LiMn3Ni4O12 (Im-3)

The starting structure is that of NaMn7O12 (Im-3), with the Mn on one of its sites replaced by Ni, and Na replaced by Li.

VASP relaxed the atoms and the lattice in PBE+U, with PBE PAW potentials (Li_sv, O, Mn_pv, Ni_pv), a 520 eV cutoff, Gaussian smearing of 0.05 eV, U = 3.9 eV on Mn d, U = 6.2 eV on Ni d and 5×5×5 k-points along the computed cell's own vectors. r2SCAN was run once at that geometry, with no U, from the same starting spins. The spins are collinear and spin–orbit coupling is left out, so no moment has an orbital part. An atom's moment is the part within a sphere round it, so the atoms' moments needn't add up to the cell's. In a test, such moments on V to Ni lay typically 0.2 to 0.4 μB from measured ordered moments. In a test, a search of spin orders like the one below ended with antiparallel spins for three in four known antiferromagnets, and with parallel ones for seven in eight ferromagnets.

Computing times, on virtual CPUs of a shared server
Method | k-points | Work | Runs | Total CPU time
PBE+U (VASP) | 5×5×5 | 1 cell of 20 atoms, relaxed | 10 | 21 h
r2SCAN (VASP) | 5×5×5 | 1 cell of 20 atoms, fixed geometry | 1 | 39 min
A total includes any relaxation, mostly from another method's geometry, and further runs for band edges, spin states, other properties or references, whose cells and meshes can differ.

A machine-learned potential finds that the relaxed structure, once disturbed, distorts and gains about 31 meV per atom or more. In a metal, r2SCAN tends to overstate moments. The PBE+U formation energy is against the pure elements, each relaxed by the same method but with no U on Mn or Ni. It includes the fitted corrections of Wang et al. (2021) that the Materials Project uses: −0.687 eV for each O, −1.668 eV for each Mn and −2.541 eV for each Ni. In a test on known compounds, such values lay typically 0.05 eV per atom from measured enthalpies, and over 0.18 in one case of ten. It doesn't show whether the crystal is stable against other compounds.

The crystal is cubic (Im-3). Its 20-atom cell in extended XYZ format, in Å:
20
Lattice="-3.6663 3.6663 3.6663 3.6663 -3.6663 3.6663 3.6663 3.6663 -3.6663" pbc="T T T"
Li 0 0 0
O -1.371 3.666 2.318
O 1.371 3.666 2.318
O 0 1.348 5.037
O 0 1.348 2.296
O 2.318 -1.371 3.666
O 5.037 0 1.348
O 2.318 1.371 3.666
O 2.296 0 1.348
O 3.666 2.318 -1.371
O 1.348 2.296 0
O 1.348 5.037 0
O 3.666 2.318 1.371
Mn 3.666 0 0
Mn 0 0 3.666
Mn 0 3.666 0
Ni -1.833 1.833 1.833
Ni 1.833 -1.833 1.833
Ni 1.833 1.833 1.833
Ni 1.833 1.833 -1.833

Spin moments in μB, in the same order of atoms:
PBE+U: 0.00 −0.25 −0.25 −0.25 −0.25 −0.25 −0.25 −0.25 −0.25 −0.25 −0.25 −0.25 −0.25 3.86 3.86 3.86 1.34 1.34 1.34 1.34
r2SCAN: 0.00 −0.08 −0.08 −0.08 −0.08 −0.08 −0.08 −0.08 −0.08 −0.08 −0.08 −0.08 −0.08 3.70 3.70 3.70 0.86 0.86 0.86 0.86

Property | Method and value
Net spin moment of the 20-atom cell | PBE+U gives 14.00 μB, r2SCAN gives 14.00 μB
Formation energy | PBE+U gives −1.330 eV/atom
Volume | PBE+U gives 9.86 Å³ per atom

In PBE+U the state given has parallel spins, and no gap or one of under 0.1 eV. Its spins started with sizes of 5 μB on Mn and 3 μB on Ni. The crystal was first relaxed from a start with parallel spins, and two other patterns of signs were then tried at that geometry. The first state is the one given. The nearest other had antiparallel spins that don't cancel, with a net moment of 9.99 μB for this cell, and lay 113 meV per atom of Mn or Ni above it. An order that wasn't tried may lie lower. The relaxation kept the symmetry of the atoms and their starting spins. Any distortions of under 0.02 Å were then averaged out.